Relaxed structures: AgCu2SbTe4

In AgCu2SbTe4, one Te atom in 20 was replaced by As, I or Bi. All runs used one cell of 40 atoms, in which the atoms and the lattice relaxed.

AgCu2SbTe4 (I-42m), relaxed in GAM (VASP):
{"group": "I-42m", "cell": {"a": 6.463, "c": 12.495}, "sites": [["Ag", "2a", 0, 0, 0], ["Cu", "4d", 0, 0.5, 0.25], ["Sb", "2b", 0, 0, 0.5], ["Te", "8i", 0.2452, 0.2452, 0.3611]]}

As substituting for Te in AgCu2SbTe4 (I-42m), 1 in 20, relaxed in r2SCAN (our DFT code):
40
Lattice="-9.278 3.0847 6.0722 -3.0929 -9.2906 6.0902 3.1046 9.2785 6.0779" pbc="T T T"
Cu -3.101 0.006 3.06
Cu 0.01 3.096 3.061
Te -1.552 -1.524 4.417
Te -4.609 1.593 4.388
Te -1.569 4.6 4.408
Ag -3.092 -3.121 6.072
Sb -6.192 -0.009 6.075
Sb 0.037 6.206 6.063
Sb -0.118 0.131 6.219
Ag -2.952 2.942 6.2
Te -4.613 -7.766 7.816
Te -1.549 -4.638 7.809
Te -4.603 -1.563 7.803
Te -7.771 1.556 7.81
Te -4.595 4.564 7.794
Te -1.557 7.749 7.799
As -1.554 1.565 7.854
Cu -2.989 0.082 8.967
Cu -0.082 2.992 8.989
Cu -6.163 -3.111 9.137
Cu -6.19 3.078 9.144
Cu -3.086 6.159 9.113
Cu -9.299 -0.005 9.152
Te -1.529 -1.487 10.369
Te -4.615 1.499 10.404
Te -1.502 4.623 10.415
Te -4.66 7.705 10.417
Te -7.721 -1.555 10.453
Te -7.736 4.628 10.483
Ag -6.152 -0.015 12.136
Sb -9.284 -3.157 12.159
Sb -3.077 3.074 12.152
Ag -6.181 6.186 12.163
Te -7.709 1.537 13.817
Te -4.639 4.648 13.887
Te -7.724 7.699 13.898
Cu -9.253 0.013 15.178
Cu -6.189 3.074 15.199
Te -7.792 4.613 16.463
Ag -9.266 3.059 18.223

As substituting for Te in AgCu2SbTe4 (I-42m), 1 in 20, relaxed in PBEsol (our DFT code):
40
Lattice="-9.1677 3.0468 6.0389 -3.0582 -9.177 6.054 3.0686 9.1673 6.0445" pbc="T T T"
Cu -3.06 0.004 3.041
Cu 0.014 3.058 3.042
Te -1.552 -1.526 4.384
Te -4.53 1.594 4.35
Te -1.57 4.516 4.377
Ag -3.053 -3.085 6.038
Sb -6.118 -0.011 6.04
Sb 0.039 6.135 6.026
Sb -0.122 0.137 6.184
Ag -2.935 2.918 6.153
Te -4.536 -7.693 7.781
Te -1.551 -4.559 7.773
Te -4.527 -1.576 7.77
Te -7.702 1.56 7.776
As -1.566 1.579 7.822
Te -4.515 4.483 7.77
Te -1.559 7.679 7.768
Cu -2.97 0.076 8.916
Cu -0.077 2.974 8.942
Cu -6.09 -3.079 9.09
Cu -9.186 -0.006 9.103
Cu -6.119 3.038 9.093
Cu -3.047 6.087 9.065
Te -1.486 -1.442 10.297
Te -4.583 1.455 10.333
Te -1.459 4.591 10.347
Te -4.628 7.59 10.348
Te -7.607 -1.515 10.386
Te -7.621 4.592 10.416
Sb -9.175 -3.126 12.09
Ag -6.078 -0.016 12.068
Sb -3.043 3.039 12.085
Ag -6.106 6.114 12.095
Te -7.598 1.501 13.743
Te -4.61 4.619 13.821
Te -7.607 7.589 13.83
Cu -9.142 0.014 15.087
Cu -6.114 3.037 15.113
Te -7.727 4.535 16.358
Ag -9.158 3.025 18.121

As substituting for Te in AgCu2SbTe4 (I-42m), 1 in 20, relaxed in GAM (VASP):
40
Lattice="-9.6435 3.2075 6.2214 -3.2179 -9.6522 6.2309 3.2254 9.6462 6.2258" pbc="T T T"
Cu -3.226 0 3.132
Cu 0.012 3.221 3.131
Te -1.575 -1.544 4.545
Te -4.838 1.595 4.533
Te -1.578 4.834 4.543
Ag -3.22 -3.231 6.213
Sb -6.442 -0.006 6.229
Sb 0.024 6.452 6.216
Sb -0.105 0.113 6.345
Ag -3.083 3.079 6.352
Te -4.852 -8.016 7.965
Te -4.834 -1.563 7.959
Te -8.031 1.579 7.966
As -1.561 1.574 7.988
Te -4.831 4.808 7.958
Te 1.559 4.847 7.975
Te -1.58 8.013 7.952
Cu -3.072 0.1 9.175
Cu -0.089 3.071 9.186
Cu -3.205 6.402 9.343
Cu -6.413 -3.228 9.353
Cu -9.666 0.001 9.366
Cu -6.435 3.205 9.371
Te -11.269 -4.807 10.67
Te -8.074 -1.654 10.733
Te -1.635 -1.596 10.655
Te -4.752 1.618 10.695
Te -1.61 4.756 10.701
Te -4.793 8.056 10.712
Te -8.089 4.775 10.764
Sb -9.652 -3.262 12.449
Ag -6.413 0.002 12.43
Ag 0.002 -0.013 12.44
Sb -3.204 3.207 12.446
Ag -6.436 6.432 12.454
Te -8.065 1.647 14.139
Te -11.211 -1.653 14.178
Te -4.779 4.789 14.188
Cu -9.621 0.017 15.55
Cu -6.434 3.199 15.567

As substituting for Te in AgCu2SbTe4 (I-42m), 1 in 20, relaxed in HSE06 (our DFT code):
40
Lattice="-9.3523 3.1115 6.0323 -3.1221 -9.3598 6.0377 3.1267 9.3564 6.0351" pbc="T T T"
Cu -3.13 0 3.035
Cu 0.016 3.12 3.035
Te -1.536 -1.51 4.4
Te -4.669 1.572 4.389
Te -1.551 4.659 4.4
Ag -3.12 -3.124 6.022
Sb -6.243 -0.007 6.035
Sb 0.022 6.257 6.023
Sb -0.117 0.129 6.162
Ag -2.987 2.978 6.156
Te -4.687 -7.793 7.726
Te -4.668 -1.539 7.727
Te -7.805 1.549 7.721
Te -4.665 4.637 7.708
Te 1.538 4.689 7.739
Te -1.555 7.793 7.712
As -1.544 1.56 7.772
Cu -3.014 0.086 8.902
Cu -0.078 3.024 8.916
Cu -3.112 6.21 9.049
Cu -6.212 -3.139 9.064
Cu -9.368 0.002 9.083
Cu -6.24 3.105 9.078
Te -10.95 -4.671 10.336
Te -1.577 -1.531 10.323
Te -7.807 -1.591 10.392
Te -4.63 1.541 10.358
Te -7.824 4.642 10.429
Te -1.538 4.642 10.367
Te -4.669 7.792 10.38
Ag -6.229 0.006 12.047
Sb -9.364 -3.162 12.064
Ag -0.004 -0.008 12.054
Sb -3.107 3.109 12.058
Ag -6.246 6.236 12.076
Te -10.894 -1.579 13.749
Te -7.809 1.585 13.707
Te -4.655 4.662 13.755
Cu -9.331 0.014 15.071
Cu -6.24 3.102 15.089

I substituting for Te in AgCu2SbTe4 (I-42m), 1 in 20, relaxed in r2SCAN (our DFT code):
40
Lattice="-9.3556 3.1672 6.3014 -3.1509 -9.2402 6.1206 3.0388 9.3633 6.2504" pbc="T T T"
Cu -3.074 -0.056 3.089
Cu 0.055 3.076 3.09
Te -1.449 -1.648 4.304
Te -4.642 1.528 4.421
Te -1.511 4.596 4.47
Sb -0.201 0.19 6.026
Ag -3.244 3.201 6.087
Ag -3.048 -2.842 6.227
Sb -6.238 0.024 6.197
Sb -0.079 6.247 6.262
Te -4.679 -7.708 7.911
Te -1.616 -4.542 7.883
Te -7.8 1.597 7.949
Te -4.649 -1.451 8.015
Te -4.648 4.697 7.962
Te -1.663 7.826 8.018
I -1.902 1.93 8.351
Cu -9.298 -0.045 9.217
Cu -6.206 3.122 9.242
Cu -6.203 -3.05 9.294
Cu -3.224 6.304 9.379
Cu -3.341 0.085 9.574
Cu -0.049 3.388 9.572
Te -1.617 -1.455 10.644
Te -7.722 4.647 10.63
Te -10.922 -4.577 10.685
Te -7.751 -1.487 10.657
Te -4.801 7.841 10.715
Te -4.897 1.632 10.853
Te -1.621 4.948 10.851
Sb -9.403 -2.954 12.42
Ag -0.138 0.154 12.369
Ag -6.351 6.267 12.421
Ag -6.482 0.113 12.534
Sb -3.22 3.255 12.455
Te -7.972 1.794 14.129
Te -4.778 4.821 14.204
Te -7.87 7.769 14.219
Cu -9.454 0.211 15.502
Cu -6.347 3.252 15.507

I substituting for Te in AgCu2SbTe4 (I-42m), 1 in 20, relaxed in PBEsol (our DFT code):
40
Lattice="-9.2385 3.1261 6.2385 -3.1067 -9.1386 6.0759 3.0081 9.2498 6.1949" pbc="T T T"
Cu -3.038 -0.053 3.07
Cu 0.051 3.039 3.069
Te -1.456 -1.641 4.279
Te -4.566 1.533 4.37
Te -1.514 4.532 4.412
Sb -0.202 0.181 6.017
Ag -3.202 3.171 6.031
Sb -6.162 0.022 6.146
Ag -3.019 -2.838 6.179
Sb -0.073 6.181 6.204
Te -1.613 -4.472 7.844
Te -4.593 -7.65 7.859
Te -7.73 1.598 7.896
Te -4.572 4.615 7.9
Te -4.564 -1.457 7.952
Te -1.661 7.756 7.966
I -1.889 1.926 8.25
Cu -9.192 -0.046 9.143
Cu -6.126 -3.012 9.213
Cu -6.134 3.085 9.169
Cu -3.177 6.215 9.295
Cu -3.264 0.085 9.468
Cu -0.04 3.315 9.466
Te -1.553 -1.423 10.542
Te -7.617 4.606 10.546
Te -10.803 -4.564 10.574
Te -7.634 -1.452 10.554
Te -4.755 7.713 10.612
Te -4.838 1.584 10.733
Te -1.561 4.892 10.729
Sb -9.288 -2.929 12.312
Ag -0.119 0.139 12.27
Sb -3.162 3.205 12.343
Ag -6.255 6.184 12.317
Ag -6.368 0.094 12.41
Te -7.83 1.73 14.011
Te -4.727 4.773 14.091
Te -7.742 7.651 14.094
Cu -9.313 0.19 15.375
Cu -6.252 3.197 15.373

I substituting for Te in AgCu2SbTe4 (I-42m), 1 in 20, relaxed in GAM (VASP):
40
Lattice="-9.7313 3.2928 6.3999 -3.2513 -9.636 6.2699 3.1664 9.726 6.3608" pbc="T T T"
Cu -3.187 -0.044 3.159
Cu 0.039 3.2 3.16
Te -1.489 -1.653 4.453
Te -4.872 1.568 4.564
Te -1.562 4.853 4.587
Sb -0.082 0.08 6.193
Ag -3.392 3.368 6.222
Ag -3.177 -3.054 6.338
Sb -6.478 0.038 6.332
Sb -0.062 6.48 6.37
Te -4.891 -7.99 8.053
Te -4.89 -1.508 8.117
Te -8.068 1.626 8.073
Te 1.522 4.847 8.053
Te -4.914 4.958 8.086
Te -1.651 8.072 8.13
I -1.887 1.888 8.394
Cu -9.678 -0.024 9.418
Cu -6.47 3.267 9.432
Cu -6.461 -3.183 9.484
Cu -3.337 6.558 9.552
Cu -3.482 0.03 9.737
Cu -0.03 3.501 9.736
Te -11.315 -4.718 10.915
Te -8.12 -1.589 10.905
Te -1.717 -1.582 10.888
Te -8.09 4.813 10.866
Te -4.996 1.745 11.042
Te -1.745 5.029 11.05
Te -4.923 8.198 10.966
Ag -0.106 0.111 12.616
Sb -9.769 -3.098 12.659
Ag -6.609 0.07 12.737
Sb -3.324 3.344 12.706
Ag -6.577 6.496 12.666
Te -11.344 -1.507 14.428
Te -8.229 1.79 14.384
Te -4.908 4.924 14.448
Cu -9.789 0.17 15.806
Cu -6.576 3.333 15.802

I substituting for Te in AgCu2SbTe4 (I-42m), 1 in 20, relaxed in HSE06 (our DFT code):
40
Lattice="-9.4323 3.1931 6.2053 -3.1525 -9.3516 6.0812 3.0754 9.4395 6.1726" pbc="T T T"
Cu -3.09 -0.057 3.064
Cu 0.057 3.111 3.06
Te -1.447 -1.643 4.291
Te -4.696 1.527 4.405
Te -1.513 4.688 4.434
Sb -0.098 0.089 6.003
Ag -3.276 3.26 6.028
Sb -6.276 0.029 6.133
Ag -3.073 -2.934 6.151
Sb -0.057 6.292 6.177
Te -4.726 -7.768 7.822
Te -7.838 1.584 7.83
Te -4.735 4.788 7.848
Te -4.712 -1.464 7.882
Te -1.617 7.844 7.89
I -1.854 1.867 8.165
Cu -9.376 -0.055 9.109
Cu -6.253 3.153 9.129
Cu -6.252 -3.089 9.197
Cu -3.241 6.355 9.268
Cu -3.344 0.075 9.44
Cu -0.059 3.374 9.444
Te -7.811 4.676 10.522
Te -10.984 -4.603 10.584
Te -7.843 -1.534 10.57
Te -1.641 -1.513 10.559
Te -4.792 7.934 10.628
Te -4.87 1.682 10.732
Te -1.674 4.91 10.735
Sb -9.469 -3.006 12.278
Ag -0.1 0.111 12.252
Sb -3.222 3.25 12.333
Ag -6.375 6.297 12.279
Ag -6.432 0.059 12.373
Te -11.006 -1.44 13.992
Te -7.968 1.743 13.962
Te -4.77 4.805 14.03
Te -7.948 7.858 14.016
Cu -9.484 0.173 15.342
Cu -6.364 3.239 15.352

Bi substituting for Te in AgCu2SbTe4 (I-42m), 1 in 20, relaxed in r2SCAN (our DFT code):
40
Lattice="-9.3378 3.1126 6.1367 -3.1194 -9.3185 6.1168 3.1095 9.3334 6.1341" pbc="T T T"
Cu -3.095 0.002 3.07
Cu 0.027 3.108 3.063
Te -1.526 -1.555 4.392
Te -4.661 1.574 4.372
Te -1.532 4.633 4.424
Ag -3.044 -3.073 6.13
Sb -6.237 0.002 6.122
Ag -3.18 3.156 6.079
Sb 0.069 6.236 6.125
Sb -0.044 0.065 6.162
Te -4.691 -1.622 7.843
Te -4.631 -7.793 7.863
Te -7.796 1.585 7.866
Te -4.611 4.639 7.906
Te -1.537 7.761 7.884
Bi -1.671 1.677 7.993
Cu -6.243 -3.154 9.215
Cu -9.315 0.006 9.2
Cu -3.249 -0.031 9.2
Cu -6.224 3.119 9.194
Cu -3.128 6.253 9.232
Cu 0.015 3.23 9.252
Te -1.551 -1.438 10.418
Te -7.771 -1.567 10.532
Te -4.727 1.545 10.548
Te -7.765 4.662 10.534
Te -4.724 7.799 10.515
Te -1.554 4.742 10.576
Sb -9.352 -3.159 12.249
Ag -6.215 6.208 12.241
Ag -6.202 -0.081 12.254
Sb -3.113 3.104 12.28
Ag -6.23 12.424 12.261
Te -7.746 1.531 13.893
Te -10.883 -1.537 13.985
Te -4.703 4.672 13.997
Te -7.721 7.751 14.002
Cu -9.342 0.078 15.276
Cu -6.283 3.112 15.295
Te -7.885 4.654 16.589

Bi substituting for Te in AgCu2SbTe4 (I-42m), 1 in 20, relaxed in PBEsol (our DFT code):
40
Lattice="-9.2289 3.0758 6.0998 -3.0849 -9.204 6.0752 3.0742 9.2231 6.0987" pbc="T T T"
Cu -3.058 0.003 3.049
Cu 0.027 3.073 3.043
Te -4.585 1.576 4.331
Te -1.531 -1.554 4.356
Te -1.532 4.552 4.393
Ag -3.155 3.124 6.039
Ag -3.006 -3.036 6.093
Sb -6.164 0 6.086
Sb -0.047 0.07 6.127
Sb 0.075 6.174 6.079
Te -4.556 -7.716 7.821
Te -1.543 -4.575 7.804
Te -4.619 -1.641 7.804
Te -7.729 1.593 7.825
Te -1.536 7.692 7.847
Te -4.526 4.557 7.885
Bi -1.668 1.68 7.961
Cu -9.204 0.011 9.145
Cu -3.229 -0.04 9.142
Cu -6.156 3.082 9.142
Cu -6.176 -3.122 9.163
Cu 0.027 3.217 9.196
Cu -3.089 6.187 9.183
Te -1.499 -1.385 10.337
Te -4.695 7.689 10.438
Te -7.663 -1.527 10.457
Te -4.699 1.503 10.473
Te -7.656 4.63 10.463
Te -1.51 4.717 10.505
Sb -9.242 -3.136 12.17
Ag -6.131 -0.082 12.176
Sb -3.082 3.073 12.205
Ag -6.142 6.139 12.162
Ag -6.158 12.284 12.192
Te -7.634 1.495 13.812
Te -4.679 4.646 13.921
Te -7.601 7.65 13.918
Cu -9.233 0.081 15.173
Cu -6.211 3.075 15.199
Te -7.824 4.574 16.469

Bi substituting for Te in AgCu2SbTe4 (I-42m), 1 in 20, relaxed in GAM (VASP):
40
Lattice="-9.7207 3.2452 6.295 -3.2462 -9.6804 6.2585 3.2256 9.7066 6.2876" pbc="T T T"
Cu -3.224 0.003 3.144
Cu 0.019 3.242 3.14
Te -1.544 -1.58 4.518
Te -4.889 1.589 4.538
Te -1.56 4.858 4.585
Ag -3.172 -3.198 6.272
Sb -6.507 0.014 6.271
Sb -0.011 0.03 6.279
Ag -3.31 3.283 6.259
Sb 0.05 6.493 6.279
Te -4.878 -8.041 8.017
Te -4.93 -1.621 7.987
Te -8.081 1.606 8.02
Te -1.566 8.028 8.048
Te -4.867 4.884 8.058
Bi -1.655 1.66 8.199
Cu -6.493 -3.267 9.442
Cu -9.703 0.006 9.423
Cu -6.502 3.264 9.407
Cu -3.448 -0.045 9.477
Cu 0.046 3.398 9.532
Cu -3.281 6.509 9.453
Te -1.67 -1.511 10.682
Te -11.382 -4.802 10.752
Te -8.129 -1.66 10.818
Te -4.883 1.686 10.832
Te -8.135 4.815 10.816
Te -4.88 8.167 10.808
Te -1.687 4.884 10.854
Sb -9.733 -3.242 12.55
Ag -0.031 0.017 12.527
Ag -6.484 6.464 12.542
Ag -6.458 -0.07 12.551
Sb -3.254 3.245 12.588
Te -8.091 1.643 14.205
Te -11.288 -1.62 14.3
Te -4.852 4.83 14.305
Te -8.104 8.111 14.307
Cu -9.73 0.117 15.643
Cu -6.538 3.253 15.666

Bi substituting for Te in AgCu2SbTe4 (I-42m), 1 in 20, relaxed in HSE06 (our DFT code):
40
Lattice="-9.4272 3.1527 6.0908 -3.1463 -9.3773 6.0445 3.1293 9.4149 6.0927" pbc="T T T"
Cu -3.126 -0.007 3.045
Cu 0.032 3.135 3.038
Te -1.503 -1.541 4.362
Te -4.73 1.553 4.368
Te -1.514 4.688 4.429
Ag -3.216 3.167 6.039
Ag -3.085 -3.076 6.053
Sb -6.303 0.012 6.069
Sb -0.056 0.078 6.107
Sb 0.044 6.295 6.083
Te -4.759 -1.584 7.741
Te -4.708 -7.806 7.758
Te -7.837 1.59 7.76
Te -4.693 4.723 7.791
Te -1.54 7.814 7.789
Bi -1.651 1.68 7.932
Cu -6.284 -3.172 9.133
Cu -9.395 0.021 9.109
Cu -3.304 -0.009 9.131
Cu -6.286 3.169 9.106
Cu -3.177 6.318 9.146
Cu 0.026 3.275 9.183
Te -11.038 -4.648 10.406
Te -7.857 -1.585 10.447
Te -1.608 -1.464 10.352
Te -4.746 1.623 10.489
Te -7.869 4.685 10.465
Te -1.613 4.765 10.503
Te -4.748 7.9 10.463
Sb -9.437 -3.124 12.136
Ag -6.289 -0.031 12.148
Ag -0.034 0.026 12.122
Ag -6.292 6.268 12.14
Sb -3.15 3.157 12.174
Te -10.968 -1.534 13.827
Te -7.854 1.609 13.764
Te -4.718 4.705 13.853
Te -7.828 7.87 13.852
Cu -9.438 0.112 15.145
Cu -6.344 3.168 15.173
